Computed properties of Cd3ZnHgSeTe4 (Pm)

Cd3ZnHgSeTe4 was built from Cd3Hg2SeTe4 (R3m; itself made from CdTe by substitution) by replacing 50% of the Hg by Zn in an ordered pattern.

The geometry is from PBEsol (our DFT code, 420 eV cutoff) under symmetry constraints. Single-point runs followed with G0W0@PBEsol (VASP).

Computing times, on virtual CPUs of a shared Intel Xeon server
Method | k-points | One run
PBEsol (our DFT code) | 5×3×1 | 5 min on 2 CPUs
mBJ (VASP) | 5×3×1 | not given
B1WC (VASP) | 3×2×1 | not given
HSE06 (VASP) | 3×2×1 | not given
G0W0@PBEsol (VASP) | 3×2×1 | not given
One run is the wall time to compute the 20-atom cell from scratch, at fixed geometry with those k-points, plus any analysis of its bands, orbitals and charges, which differs between methods.

The G0W0@PBEsol gap is rough, as its basis and k-mesh aren't fully converged. Spin-orbit coupling is left out of the properties listed below, though the crystal holds Hg and Te.

The crystal is monoclinic (Pm). Its primitive cell in fractional coordinates:
a, b, c = 4.479, 7.746, 18.427 Å; α, β, γ = 98.12°, 90°, 90°
Se 0 0.9508 0.8506
Se 0.5 0.4498 0.8505
Cd 0 0.0025 0.9951
Cd 0.5 0.4957 0.9947
Cd 0.5 0.1029 0.8095
Cd 0 0.6031 0.809
Cd 0 0.1968 0.5985
Cd 0.5 0.7006 0.5995
Te 0.5 0.0524 0.656
Te 0 0.5499 0.6545
Te 0 0.1334 0.4453
Te 0.5 0.6629 0.4461
Te 0 0.7355 0.2541
Te 0.5 0.2623 0.2418
Te 0.5 0.8489 0.0475
Te 0 0.354 0.0539
Zn 0 0.7954 0.3984
Zn 0 0.4018 0.1982
Hg 0.5 0.3027 0.3955
Hg 0.5 0.8985 0.2013

At 0 K, the machine-learned potential PET-MAD-S 1.6 finds no imaginary vibration in a supercell of 80 atoms.

Method | Band gap (eV) | Formation energy (eV/atom) | Volume per atom (Å³)
PBEsol | 0.13 | −0.359 | 31.65
G0W0@PBEsol | 0.76 | n/a | n/a

The PBEsol gap is so narrow that the bands may be crossed or inverted. AK13 in the program VASP disagrees on the band gap, giving 1.27 eV. mBJ in the program VASP disagrees on the band gap, giving 1.24 eV.